Hf3VCo4Si4 (Pm)

Hf3VCo4Si4 was built from HfCoSi (Pnma) by replacing 25% of the Hf by V in an ordered pattern.

Structure relaxed by r2SCAN in the program VASP. Relaxed separately: PBEsol (VASP) and the machine-learned potential SevenNet-0.

Computing times, on virtual CPUs of a shared Intel Xeon server
Method | k-points | One run
r2SCAN (VASP) | 5×8×4 | 4.5 min on 8 CPUs
PBEsol (VASP) | 5×8×4 | 3.2 min on 4 CPUs
TASK (VASP) | 5×8×4 | 24 min on 4 CPUs
SevenNet-0 | n/a | under 1 s on 1 CPU
One run is the wall time to compute the 12-atom cell from scratch, at fixed geometry with those k-points, plus any analysis of its bands, orbitals and charges, which differs between methods.

The properties listed below are for a state with no moment on Co. The density of states is a broadened average over interpolated bands, and can be 20% or more from the value at the Fermi level itself.

Formation energy (eV/atom): r2SCAN gives −0.737, PBEsol gives −0.847, SevenNet-0 gives −0.814
Volume per atom (Å³): r2SCAN gives 13.58, PBEsol gives 13.44, SevenNet-0 gives 13.87
Bulk modulus (GPa): SevenNet-0 gives 195
Density of states within 0.4 eV of E_F (states/eV per atom): r2SCAN gives 0.65, PBEsol gives 0.72

It has no band gap in r2SCAN, and the states at the Fermi level are mainly Co d and V d.

At 0 K, SevenNet-0 finds no imaginary vibration in a supercell of 48 atoms. Its r2SCAN energy of mixing from HfCoSi and VCoSi in the Pnma structure is +17 meV/atom.

data_Hf3VCo4Si4
_symmetry_space_group_name_H-M 'Pm'
_symmetry_Int_Tables_number 6
_cell_length_a 6.237
_cell_length_b 3.74
_cell_length_c 6.986
_cell_angle_alpha 90
_cell_angle_beta 90.54
_cell_angle_gamma 90
loop_
_atom_site_label
_atom_site_fract_x
_atom_site_fract_y
_atom_site_fract_z
Si1 0.7767 0 0.4041
Si2 0.2386 0.5 0.6176
Si3 0.7025 0.5 0.8742
Si4 0.2802 0 0.109
Co1 0.6467 0 0.0586
Co2 0.3503 0.5 0.9364
Co3 0.8615 0.5 0.5698
Co4 0.1481 0 0.435
V1 0.5142 0 0.6837
Hf1 0.4888 0.5 0.3159
Hf2 0.982 0.5 0.1914
Hf3 0.0103 0 0.8043